Relaxed structures: ScInN2

Films of ScInN2 with (110) faces were cut to different thicknesses. Each has the bulk's composition, and bare surfaces. Indices refer to the conventional cell of the ordered crystal (P4/mmm). On the cubic axes of the simpler crystal in which Sc and In aren't told apart, (110) is of the type {100}. The in-plane lattice was held at the bulk's, and all atoms relaxed.

The (110) surface of ScInN2 (P4/mmm), 4.6 Å film, relaxed in PBE:
8
Lattice="4.6553 0 0 0 4.5988 0 0 0 15.2958" pbc="T T F"
N 2.328 2.299 6.447
In 2.328 0 6.503
N 0 0 6.618
Sc 0 2.299 6.578
Sc 0 0 8.718
N 0 2.299 8.677
N 2.328 0 8.849
In 2.328 2.299 8.792

The (110) surface of ScInN2 (P4/mmm), 6.9 Å film, relaxed in PBE:
12
Lattice="4.6553 0 0 0 4.5988 0 0 0 17.5916" pbc="T T F"
In 2.328 0 6.456
N 2.328 2.299 6.461
N 0 0 6.592
Sc 0 2.299 6.612
Sc 0 0 8.796
N 2.328 0 8.796
N 0 2.299 8.796
In 2.328 2.299 8.796
N 0 0 11
Sc 0 2.299 10.98
In 2.328 0 11.136
N 2.328 2.299 11.131

The (110) surface of ScInN2 (P4/mmm), 9.2 Å film, relaxed in PBE:
16
Lattice="4.6553 0 0 0 4.5988 0 0 0 19.8874" pbc="T T F"
In 2.328 0 6.449
N 2.328 2.299 6.437
N 0 0 6.62
Sc 0 2.299 6.615
Sc 0 0 8.796
N 2.328 0 8.803
N 0 2.299 8.766
In 2.328 2.299 8.77
N 0 0 11.122
In 2.328 0 11.117
Sc 0 2.299 11.091
N 2.328 2.299 11.085
Sc 0 0 13.272
N 0 2.299 13.267
In 2.328 2.299 13.438
N 2.328 0 13.45

The (110) surface of ScInN2 (P4/mmm), 11.5 Å film, relaxed in PBE:
20
Lattice="4.6553 0 0 0 4.5988 0 0 0 22.1833" pbc="T T F"
In 2.328 0 6.441
N 2.328 2.299 6.438
N 0 0 6.613
Sc 0 2.299 6.618
Sc 0 0 8.807
N 2.328 0 8.787
N 0 2.299 8.785
In 2.328 2.299 8.763
N 0 0 11.092
In 2.328 0 11.092
Sc 0 2.299 11.092
N 2.328 2.299 11.092
Sc 0 0 13.376
N 2.328 0 13.396
N 0 2.299 13.399
In 2.328 2.299 13.42
N 0 0 15.57
Sc 0 2.299 15.565
In 2.328 0 15.742
N 2.328 2.299 15.745
